Ca2MgTl4Al2 (P-1)

Ca2MgTl4Al2 was built from Ca3Ga4Al2 (C2/m) by replacing Ga by Tl, then replacing 33.3% of the Ca by Mg in an ordered pattern, then rearranging the Mg and Ca atoms into a pattern of space group P-1.

We optimised the atoms and lattice with plane-wave PBEsol in VASP, keeping the symmetry. For comparison we relaxed it with the machine-learned potential PET-OMAD-S.

Computing times, on virtual CPUs of a shared Intel Xeon server
Method | k-points | One run
PBEsol (VASP) | 6×4×4 | 2.9 min on 12 CPUs
r2SCAN (VASP) | 6×4×4 | 3.5 min on 16 CPUs
PET-OMAD-S | n/a | under 1 s on 1 CPU
One run is the wall time to compute the 18-atom cell from scratch, at fixed geometry with those k-points, plus any analysis of its bands, orbitals and charges, which differs between methods.

The density of states is a broadened average over interpolated bands, and can be 20% or more from the value at the Fermi level itself. The k-mesh alone changes the proportions of a cell here by 1.3%, so axial ratios and single lattice constants are uncertain by about that much. The k-mesh alone can make changes of about 3% in the density of states, so its trend here is hardly resolved.

Formation energy (eV/atom): PBEsol gives −0.171, PET-OMAD-S gives −0.168
Volume per atom (Å³): PBEsol gives 24.73, PET-OMAD-S gives 24.58
Bulk modulus (GPa): PET-OMAD-S gives 40
Density of states within 0.4 eV of E_F (states/eV per atom): PBEsol gives 0.41

It has no band gap in PBEsol.

At 0 K, PET-OMAD-S finds no imaginary vibration in a supercell of 72 atoms. In PBEsol another ordering, of space group P-1, lies 14 meV/atom lower.

data_Ca2MgTl4Al2
_symmetry_space_group_name_H-M 'P-1'
_symmetry_Int_Tables_number 2
_cell_length_a 6.103
_cell_length_b 8.483
_cell_length_c 9.284
_cell_angle_alpha 108.14
_cell_angle_beta 102.25
_cell_angle_gamma 90.13
loop_
_atom_site_label
_atom_site_fract_x
_atom_site_fract_y
_atom_site_fract_z
Al1 0.0356 0.2825 0.0815
Al2 0.5237 0.2812 0.5852
Ca1 0.2411 0.998 0.248
Mg1 0.096 0.3231 0.7407
Ca2 0.6043 0.3331 0.2445
Tl1 0.3097 0.5805 0.0855
Tl2 0.1781 0.4244 0.4089
Tl3 0.2671 0.0272 0.9216
Tl4 0.7617 0.0206 0.4184